Relaxed structures: Mg2Pd8Zn

In Mg2Pd8Zn, one Pd atom in 32 (site 1 of 3) was replaced by Li, Cd or Pt. All runs used one cell of 44 atoms, in which the atoms and the lattice relaxed.

Mg2Pd8Zn (P4/mmm), relaxed in PBEsol:
{"group": "P4/mmm", "cell": {"a": 3.938, "c": 10.8}, "sites": [["Mg", "2g", 0, 0, 0.3239], ["Pd", "2e", 0, 0.5, 0.5], ["Pd", "2h", 0.5, 0.5, 0.3204], ["Pd", "4i", 0, 0.5, 0.1421], ["Zn", "1a", 0, 0, 0]]}

Mg2Pd8Zn (P4/mmm), relaxed in HSE06:
{"group": "P4/mmm", "cell": {"a": 4.004, "c": 10.769}, "sites": [["Mg", "2g", 0, 0, 0.3253], ["Pd", "2e", 0, 0.5, 0.5], ["Pd", "2h", 0.5, 0.5, 0.3204], ["Pd", "4i", 0, 0.5, 0.1418], ["Zn", "1a", 0, 0, 0]]}

Li substituting for Pd (site 1 of 3) in Mg2Pd8Zn (P4/mmm), 1 in 32, relaxed in r2SCAN:
{"group": "Immm", "cell": {"a": 7.897, "b": 7.988, "c": 21.613}, "sites": [["Li", "2a", 0, 0, 0], ["Mg", "8l", 0, 0.2522, 0.413], ["Mg", "8l", 0, 0.2563, 0.0897], ["Pd", "2b", 0, 0.5, 0.5], ["Pd", "2c", 0, 0, 0.5], ["Pd", "2d", 0, 0.5, 0], ["Pd", "4i", 0, 0, 0.1798], ["Pd", "4i", 0, 0, 0.321], ["Pd", "4j", 0, 0.5, 0.1802], ["Pd", "4j", 0, 0.5, 0.3211], ["Pd", "8m", 0.2417, 0, 0.0885], ["Pd", "8m", 0.2487, 0, 0.4106], ["Pd", "8n", 0.2438, 0.2471, 0], ["Pd", "16o", 0.2493, 0.2512, 0.3216], ["Zn", "8l", 0, 0.2498, 0.2501]]}

Li substituting for Pd (site 1 of 3) in Mg2Pd8Zn (P4/mmm), 1 in 32, relaxed in PBEsol:
{"group": "Immm", "cell": {"a": 7.857, "b": 7.912, "c": 21.526}, "sites": [["Li", "2a", 0, 0, 0], ["Mg", "8l", 0, 0.2518, 0.4127], ["Mg", "8l", 0, 0.255, 0.0896], ["Pd", "2b", 0, 0.5, 0.5], ["Pd", "2c", 0, 0, 0.5], ["Pd", "2d", 0, 0.5, 0], ["Pd", "4i", 0, 0, 0.1792], ["Pd", "4i", 0, 0, 0.3213], ["Pd", "4j", 0, 0.5, 0.1798], ["Pd", "4j", 0, 0.5, 0.3208], ["Pd", "8m", 0.2437, 0, 0.0887], ["Pd", "8m", 0.2491, 0, 0.4106], ["Pd", "8n", 0.2448, 0.2473, 0], ["Pd", "16o", 0.2493, 0.251, 0.3216], ["Zn", "8l", 0, 0.2494, 0.25]]}

Li substituting for Pd (site 1 of 3) in Mg2Pd8Zn (P4/mmm), 1 in 32, relaxed in HSE06:
{"group": "Immm", "cell": {"a": 7.877, "b": 8.098, "c": 21.603}, "sites": [["Li", "2a", 0, 0, 0], ["Mg", "8l", 0, 0.2529, 0.4135], ["Mg", "8l", 0, 0.2578, 0.09], ["Pd", "2b", 0, 0.5, 0.5], ["Pd", "2c", 0, 0, 0.5], ["Pd", "2d", 0, 0.5, 0], ["Pd", "4i", 0, 0, 0.1814], ["Pd", "4i", 0, 0, 0.3206], ["Pd", "4j", 0, 0.5, 0.1806], ["Pd", "4j", 0, 0.5, 0.3219], ["Pd", "8m", 0.2378, 0, 0.0884], ["Pd", "8m", 0.2483, 0, 0.4105], ["Pd", "8n", 0.2428, 0.2474, 0], ["Pd", "16o", 0.2497, 0.2513, 0.322], ["Zn", "8l", 0, 0.2511, 0.2505]]}

Cd substituting for Pd (site 1 of 3) in Mg2Pd8Zn (P4/mmm), 1 in 32, relaxed in r2SCAN:
{"group": "Immm", "cell": {"a": 7.847, "b": 8.018, "c": 21.868}, "sites": [["Cd", "2d", 0, 0.5, 0], ["Mg", "8l", 0, 0.2378, 0.0914], ["Mg", "8l", 0, 0.2474, 0.4129], ["Pd", "2a", 0, 0, 0], ["Pd", "2b", 0, 0.5, 0.5], ["Pd", "2c", 0, 0, 0.5], ["Pd", "4i", 0, 0, 0.1813], ["Pd", "4i", 0, 0, 0.3195], ["Pd", "4j", 0, 0.5, 0.1802], ["Pd", "4j", 0, 0.5, 0.3205], ["Pd", "8m", 0.2461, 0.5, 0.0905], ["Pd", "8m", 0.2473, 0.5, 0.41], ["Pd", "8n", 0.2464, 0.2497, 0], ["Pd", "16o", 0.2487, 0.2497, 0.3213], ["Zn", "8l", 0, 0.2514, 0.2499]]}

Cd substituting for Pd (site 1 of 3) in Mg2Pd8Zn (P4/mmm), 1 in 32, relaxed in PBEsol:
{"group": "Immm", "cell": {"a": 7.817, "b": 7.963, "c": 21.67}, "sites": [["Cd", "2d", 0, 0.5, 0], ["Mg", "8l", 0, 0.2395, 0.0912], ["Mg", "8l", 0, 0.248, 0.4125], ["Pd", "2a", 0, 0, 0], ["Pd", "2b", 0, 0.5, 0.5], ["Pd", "2c", 0, 0, 0.5], ["Pd", "4i", 0, 0, 0.181], ["Pd", "4i", 0, 0, 0.3193], ["Pd", "4j", 0, 0.5, 0.1798], ["Pd", "4j", 0, 0.5, 0.3207], ["Pd", "8m", 0.2476, 0.5, 0.0906], ["Pd", "8m", 0.2479, 0.5, 0.41], ["Pd", "8n", 0.2473, 0.2496, 0], ["Pd", "16o", 0.2487, 0.2498, 0.3213], ["Zn", "8l", 0, 0.2516, 0.2498]]}

Cd substituting for Pd (site 1 of 3) in Mg2Pd8Zn (P4/mmm), 1 in 32, relaxed in HSE06:
{"group": "Immm", "cell": {"a": 7.872, "b": 8.115, "c": 21.782}, "sites": [["Cd", "2a", 0, 0, 0], ["Mg", "8l", 0, 0.2528, 0.4132], ["Mg", "8l", 0, 0.2642, 0.0917], ["Pd", "2b", 0, 0.5, 0.5], ["Pd", "2c", 0, 0, 0.5], ["Pd", "2d", 0, 0.5, 0], ["Pd", "4i", 0, 0, 0.1812], ["Pd", "4i", 0, 0, 0.3202], ["Pd", "4j", 0, 0.5, 0.1818], ["Pd", "4j", 0, 0.5, 0.3201], ["Pd", "8m", 0.2441, 0, 0.0906], ["Pd", "8m", 0.2474, 0, 0.4098], ["Pd", "8n", 0.2449, 0.2501, 0], ["Pd", "16o", 0.2491, 0.2502, 0.3214], ["Zn", "8l", 0, 0.2491, 0.2502]]}

Pt substituting for Pd (site 1 of 3) in Mg2Pd8Zn (P4/mmm), 1 in 32, relaxed in r2SCAN:
{"group": "Immm", "cell": {"a": 7.895, "b": 7.942, "c": 21.791}, "sites": [["Mg", "8l", 0, 0.2497, 0.0879], ["Mg", "8l", 0, 0.2502, 0.4123], ["Pd", "2a", 0, 0, 0], ["Pd", "2b", 0, 0.5, 0.5], ["Pd", "2c", 0, 0, 0.5], ["Pd", "4i", 0, 0, 0.1793], ["Pd", "4i", 0, 0, 0.3216], ["Pd", "4j", 0, 0.5, 0.1797], ["Pd", "4j", 0, 0.5, 0.3207], ["Pd", "8m", 0.2489, 0.5, 0.0897], ["Pd", "8m", 0.2498, 0.5, 0.41], ["Pd", "8n", 0.2495, 0.2495, 0], ["Pd", "16o", 0.2497, 0.25, 0.1789], ["Pt", "2d", 0, 0.5, 0], ["Zn", "8l", 0, 0.2493, 0.2502]]}

Pt substituting for Pd (site 1 of 3) in Mg2Pd8Zn (P4/mmm), 1 in 32, relaxed in PBEsol:
{"group": "Immm", "cell": {"a": 7.846, "b": 7.888, "c": 21.653}, "sites": [["Mg", "8l", 0, 0.25, 0.4121], ["Mg", "8l", 0, 0.2507, 0.0883], ["Pd", "2b", 0, 0.5, 0.5], ["Pd", "2c", 0, 0, 0.5], ["Pd", "2d", 0, 0.5, 0], ["Pd", "4i", 0, 0, 0.1796], ["Pd", "4i", 0, 0, 0.3208], ["Pd", "4j", 0, 0.5, 0.1792], ["Pd", "4j", 0, 0.5, 0.3216], ["Pd", "8m", 0.2488, 0, 0.0897], ["Pd", "8m", 0.2497, 0, 0.4101], ["Pd", "8n", 0.2492, 0.2503, 0], ["Pd", "16o", 0.2498, 0.25, 0.1788], ["Pt", "2a", 0, 0, 0], ["Zn", "8l", 0, 0.2506, 0.2502]]}

Pt substituting for Pd (site 1 of 3) in Mg2Pd8Zn (P4/mmm), 1 in 32, relaxed in HSE06:
{"group": "Immm", "cell": {"a": 7.931, "b": 8.11, "c": 21.457}, "sites": [["Mg", "8l", 0, 0.2488, 0.4128], ["Mg", "8l", 0, 0.252, 0.0875], ["Pd", "2b", 0, 0.5, 0.5], ["Pd", "2c", 0, 0, 0.5], ["Pd", "2d", 0, 0.5, 0], ["Pd", "4i", 0, 0, 0.1794], ["Pd", "4i", 0, 0, 0.3201], ["Pd", "4j", 0, 0.5, 0.1802], ["Pd", "4j", 0, 0.5, 0.3225], ["Pd", "8m", 0.2467, 0, 0.0888], ["Pd", "8m", 0.25, 0, 0.4098], ["Pd", "8n", 0.2496, 0.2515, 0], ["Pd", "16o", 0.2496, 0.2494, 0.1785], ["Pt", "2a", 0, 0, 0], ["Zn", "8l", 0, 0.2506, 0.2504]]}
